Crystal record: Eu4SSe2Te (Cmmm)

Eu4SSe2Te was built from Pb4SSe2Te (Cmmm; itself made from PbTe by substitution) by replacing Pb by Eu.

How was it computed?
PBEsol: plane-wave DFT (our DFT code), gave the structure
r2SCAN+SOC: meta-GGA DFT (VASP), at the PBEsol geometry

Computing times, on virtual CPUs of a shared AMD EPYC server
Method | k-points | One run
PBEsol (our DFT code) | 5×5×8 | 2.6 min on 1 CPU
r2SCAN (our DFT code) | 5×5×8 | 2.2 min on 2 CPUs
TASK (VASP) | 5×5×8 | not given
r2SCAN+SOC (VASP) | 5×5×8 | not given
HSE06 (our DFT code) | 5×5×8 | 90 s on 16 CPUs
HISS (our DFT code) | 5×5×8 | 96 s on 16 CPUs
One run is the wall time to compute the 8-atom cell from scratch, at fixed geometry with those k-points, plus any analysis of its bands, orbitals and charges, which differs between methods.

The formation energy's elemental references include the S8 molecule. PBEsol: Without U the 4f levels lie too near the Fermi level. r2SCAN+SOC: Without U the 4f levels lie too near the Fermi level; the spins' axis needn't be the easy one; such a functional's orbital moments tend to be too small, by 30 to 50% in metallic Fe and Co and several times over in CoO; the orbital moments and any gap depend on which of an open shell's states the run finds, which needn't be the lowest. Bulk Eu4SSe2Te was computed with parallel spins. At its relaxed geometry under PBEsol, the lower of two antiparallel starts ends about 30 meV per magnetic atom higher, and no other order was tried.

Where are the atoms?
The crystal is orthorhombic (Cmmm). Its primitive cell in fractional coordinates:
a, b, c = 7.373, 7.373, 4.242 Å; α, β, γ = 90°, 90°, 109.35°
S 0 0 0.5
Se 0 0.5 0
Se 0.5 0 0
Te 0.5 0.5 0.5
Eu 0.7688 0.7688 0
Eu 0.2406 0.7594 0.5
Eu 0.7594 0.2406 0.5
Eu 0.2312 0.2312 0

What does the calculation predict?
Property | Method and value
Formation energy (eV/atom) | PBEsol gives −2.023
Spin moment per atom (μB) | PBEsol gives 3.48, r2SCAN+SOC gives 3.48
Volume per atom (Å³) | PBEsol gives 27.20
Bulk modulus (GPa) | PBEsol gives 49

It has no band gap in PBEsol, and the states at the Fermi level are mainly Eu f. The hybrid HISS in our DFT code disagrees on the volume per atom, giving 30.62 Å³. The hybrid HSE06 in our DFT code disagrees on the volume per atom, giving 30.61 Å³.

What is known of its stability?
At 0 K, PBEsol finds no imaginary vibration at the zone centre.